Relaxed structures: InTe

Films of InTe with (101) faces were cut to different thicknesses. Each has the bulk's composition, and bare surfaces. The in-plane lattice was held at the bulk's, and all atoms relaxed.

The (101) surface of InTe (I4/mcm), 10.7 Å film, relaxed in PBEsol (Quantum ESPRESSO):
16
Lattice="6.8496 0.0002 0 -1.8113 6.6058 0 0 0 21.7194" pbc="T T F"
Te 4.184 3.943 6.372
In 0.38 4.611 6.919
Te 1.15 1.081 7.16
In 5.258 1.626 7.179
Te 4.173 0.084 9.231
In 2.702 3.309 9.271
In -1.677 6.441 9.507
Te -0.766 3.799 9.902
Te 1.162 1.122 11.818
In 0.262 5.087 12.213
In 4.544 1.613 12.448
Te 3.073 4.838 12.489
In 1.988 3.296 14.541
Te -0.754 3.841 14.559
In 0.017 0.311 14.801
Te 3.062 0.98 15.347
